Relaxed structures: Ta2Mo2S7Te

A uniaxial stress strained Ta2Mo2S7Te along [1-100]. Positive strain is tensile. The atoms and the rest of the lattice relaxed, so that the only stress is the imposed one.

Ta2Mo2S7Te (P3m1), relaxed in rev-vdW-DF2 (Quantum ESPRESSO):
{"group": "P3m1", "cell": {"a": 3.293, "c": 25.011}, "sites": [["Mo", "1a", 0, 0, 0.8679], ["Mo", "1c", "2/3", "1/3", 0.1363], ["S", "1a", 0, 0, 0.1958], ["S", "1a", 0, 0, 0.561], ["S", "1a", 0, 0, 0.687], ["S", "1c", "2/3", "1/3", 0.3149], ["S", "1c", "2/3", "1/3", 0.4409], ["S", "1c", "2/3", "1/3", 0.8065], ["S", "1c", "2/3", "1/3", 0.9291], ["Ta", "1a", 0, 0, 0.378], ["Ta", "1c", "2/3", "1/3", 0.6239], ["Te", "1a", 0, 0, 0.0586]]}

Ta2Mo2S7Te (P3m1), -1% uniaxial strain along [1-100], relaxed in r2SCAN+D3(BJ) (VASP):
{"group": "Cm", "cell": {"a": 5.642, "b": 3.3, "c": 25.013, "beta": 90.01}, "sites": [["Mo", "2a", 0.167, 0.5, 0.136], ["Mo", "2a", 0.4995, 0.5, 0.8682], ["S", "2a", 0.0014, 0, 0.1951], ["S", "2a", 0.0014, 0, 0.5616], ["S", "2a", 0.0014, 0, 0.6867], ["S", "2a", 0.1653, 0.5, 0.3152], ["S", "2a", 0.1653, 0.5, 0.4403], ["S", "2a", 0.1655, 0.5, 0.8073], ["S", "2a", 0.1655, 0.5, 0.9289], ["Ta", "2a", 0.1672, 0.5, 0.624], ["Ta", "2a", 0.4995, 0.5, 0.3778], ["Te", "2a", 0.0011, 0, 0.059]]}

Ta2Mo2S7Te (P3m1), -1% uniaxial strain along [1-100], relaxed in rev-vdW-DF2 (Quantum ESPRESSO):
{"group": "Cm", "cell": {"a": 5.646, "b": 3.303, "c": 25.044, "beta": 90.0}, "sites": [["Mo", "2a", 0.1669, 0.5, 0.1363], ["Mo", "2a", 0.4995, 0.5, 0.8678], ["S", "2a", 0.0013, 0, 0.1959], ["S", "2a", 0.0014, 0, 0.6871], ["S", "2a", 0.0014, 0, 0.5609], ["S", "2a", 0.1654, 0.5, 0.4411], ["S", "2a", 0.1654, 0.5, 0.3149], ["S", "2a", 0.1654, 0.5, 0.8064], ["S", "2a", 0.1654, 0.5, 0.9291], ["Ta", "2a", 0.1672, 0.5, 0.6239], ["Ta", "2a", 0.4996, 0.5, 0.3781], ["Te", "2a", 0.0011, 0, 0.0586]]}

Ta2Mo2S7Te (P3m1), -0.5% uniaxial strain along [1-100], relaxed in r2SCAN+D3(BJ) (VASP):
{"group": "Cm", "cell": {"a": 5.671, "b": 3.295, "c": 24.998, "beta": 90.01}, "sites": [["Mo", "2a", 0.1666, 0.5, 0.1359], ["Mo", "2a", 0.4998, 0.5, 0.8682], ["S", "2a", 0.0004, 0, 0.5617], ["S", "2a", 0.0004, 0, 0.6867], ["S", "2a", 0.0004, 0, 0.195], ["S", "2a", 0.1662, 0.5, 0.8074], ["S", "2a", 0.1662, 0.5, 0.9289], ["S", "2a", 0.1664, 0.5, 0.3152], ["S", "2a", 0.1664, 0.5, 0.4402], ["Ta", "2a", 0.0001, 0, 0.3778], ["Ta", "2a", 0.1667, 0.5, 0.624], ["Te", "2a", 0.0003, 0, 0.059]]}

Ta2Mo2S7Te (P3m1), -0.5% uniaxial strain along [1-100], relaxed in rev-vdW-DF2 (Quantum ESPRESSO):
{"group": "Cm", "cell": {"a": 5.675, "b": 3.298, "c": 25.028, "beta": 90.0}, "sites": [["Mo", "2a", 0.1668, 0.5, 0.1363], ["Mo", "2a", 0.4997, 0.5, 0.8678], ["S", "2a", 0.0006, 0, 0.1959], ["S", "2a", 0.0007, 0, 0.6871], ["S", "2a", 0.0007, 0, 0.561], ["S", "2a", 0.1661, 0.5, 0.8065], ["S", "2a", 0.1661, 0.5, 0.9291], ["S", "2a", 0.1661, 0.5, 0.441], ["S", "2a", 0.1661, 0.5, 0.3149], ["Ta", "2a", 0.1669, 0.5, 0.6239], ["Ta", "2a", 0.4998, 0.5, 0.378], ["Te", "2a", 0.0005, 0, 0.0586]]}

Ta2Mo2S7Te (P3m1), +0.5% uniaxial strain along [1-100], relaxed in r2SCAN+D3(BJ) (VASP):
{"group": "Cm", "cell": {"a": 5.728, "b": 3.286, "c": 24.971, "beta": 90.01}, "sites": [["Mo", "2a", 0.3334, 0, 0.136], ["Mo", "2a", 0.4995, 0.5, 0.8683], ["S", "2a", 0.0006, 0, 0.1949], ["S", "2a", 0.0011, 0, 0.5617], ["S", "2a", 0.0012, 0, 0.6865], ["S", "2a", 0.3324, 0, 0.3152], ["S", "2a", 0.3325, 0, 0.4401], ["S", "2a", 0.3326, 0, 0.8075], ["S", "2a", 0.3326, 0, 0.9289], ["Ta", "2a", 0.3341, 0, 0.624], ["Ta", "2a", 0.4995, 0.5, 0.3777], ["Te", "2a", 0.0004, 0, 0.0592]]}

Ta2Mo2S7Te (P3m1), +0.5% uniaxial strain along [1-100], relaxed in rev-vdW-DF2 (Quantum ESPRESSO):
{"group": "Cm", "cell": {"a": 5.732, "b": 3.288, "c": 24.994, "beta": 90.0}, "sites": [["Mo", "2a", 0.3335, 0, 0.1363], ["Mo", "2a", 0.4996, 0.5, 0.8679], ["S", "2a", 0.0007, 0, 0.1957], ["S", "2a", 0.0008, 0, 0.5611], ["S", "2a", 0.0008, 0, 0.687], ["S", "2a", 0.3326, 0, 0.3149], ["S", "2a", 0.3326, 0, 0.4409], ["S", "2a", 0.3327, 0, 0.8066], ["S", "2a", 0.3327, 0, 0.9291], ["Ta", "2a", 0.3337, 0, 0.6239], ["Ta", "2a", 0.4997, 0.5, 0.378], ["Te", "2a", 0.0006, 0, 0.0587]]}

Ta2Mo2S7Te (P3m1), +1% uniaxial strain along [1-100], relaxed in r2SCAN+D3(BJ) (VASP):
{"group": "Cm", "cell": {"a": 5.756, "b": 3.282, "c": 24.955, "beta": 90.02}, "sites": [["Mo", "2a", 0.3338, 0, 0.136], ["Mo", "2a", 0.4991, 0.5, 0.8682], ["S", "2a", 0.001, 0, 0.5619], ["S", "2a", 0.0012, 0, 0.6866], ["S", "2a", 0.0015, 0, 0.1948], ["S", "2a", 0.3319, 0, 0.8075], ["S", "2a", 0.332, 0, 0.9289], ["S", "2a", 0.3323, 0, 0.3152], ["S", "2a", 0.3324, 0, 0.44], ["Ta", "2a", 0.3336, 0, 0.6241], ["Ta", "2a", 0.4998, 0.5, 0.3776], ["Te", "2a", 0.0012, 0, 0.0592]]}

Ta2Mo2S7Te (P3m1), +1% uniaxial strain along [1-100], relaxed in rev-vdW-DF2 (Quantum ESPRESSO):
{"group": "Cm", "cell": {"a": 5.761, "b": 3.284, "c": 24.977, "beta": 90.01}, "sites": [["Mo", "2a", 0.3336, 0, 0.1363], ["Mo", "2a", 0.4997, 0.5, 0.8679], ["S", "2a", 0.0003, 0, 0.687], ["S", "2a", 0.0003, 0, 0.5612], ["S", "2a", 0.0012, 0, 0.1957], ["S", "2a", 0.3323, 0, 0.8066], ["S", "2a", 0.3324, 0, 0.9291], ["S", "2a", 0.3329, 0, 0.3149], ["S", "2a", 0.3329, 0, 0.4408], ["Ta", "2a", 0.0005, 0, 0.3779], ["Ta", "2a", 0.3328, 0, 0.6239], ["Te", "2a", 0.001, 0, 0.0587]]}

Ta2Mo2S7Te (P3m1), +1% uniaxial strain along [1-100], other dimensions held, relaxed in r2SCAN+D3(BJ) (VASP):
{"group": "Cm", "cell": {"a": 5.756, "b": 3.291, "c": 24.98, "beta": 90.0}, "sites": [["Mo", "2a", 0.3338, 0, 0.864], ["Mo", "2a", 0.4994, 0.5, 0.1317], ["S", "2a", 0.0007, 0, 0.3136], ["S", "2a", 0.0007, 0, 0.4381], ["S", "2a", 0.0012, 0, 0.8053], ["S", "2a", 0.3323, 0, 0.0712], ["S", "2a", 0.3323, 0, 0.1923], ["S", "2a", 0.3326, 0, 0.5601], ["S", "2a", 0.3326, 0, 0.6846], ["Ta", "2a", 0.3334, 0, 0.376], ["Ta", "2a", 0.4999, 0.5, 0.6223], ["Te", "2a", 0.001, 0, 0.9407]]}

Ta2Mo2S7Te (P3m1), +1% uniaxial strain along [1-100], other dimensions held, relaxed in rev-vdW-DF2 (Quantum ESPRESSO):
{"group": "Cm", "cell": {"a": 5.761, "b": 3.293, "c": 25.009, "beta": 90.0}, "sites": [["Mo", "2a", 0.3337, 0, 0.8637], ["Mo", "2a", 0.4994, 0.5, 0.1321], ["S", "2a", 0.001, 0, 0.3132], ["S", "2a", 0.0011, 0, 0.4388], ["S", "2a", 0.0011, 0, 0.8044], ["S", "2a", 0.3322, 0, 0.0711], ["S", "2a", 0.3323, 0, 0.1932], ["S", "2a", 0.3324, 0, 0.5593], ["S", "2a", 0.3324, 0, 0.685], ["Ta", "2a", 0.3337, 0, 0.3761], ["Ta", "2a", 0.4997, 0.5, 0.6221], ["Te", "2a", 0.001, 0, 0.9411]]}
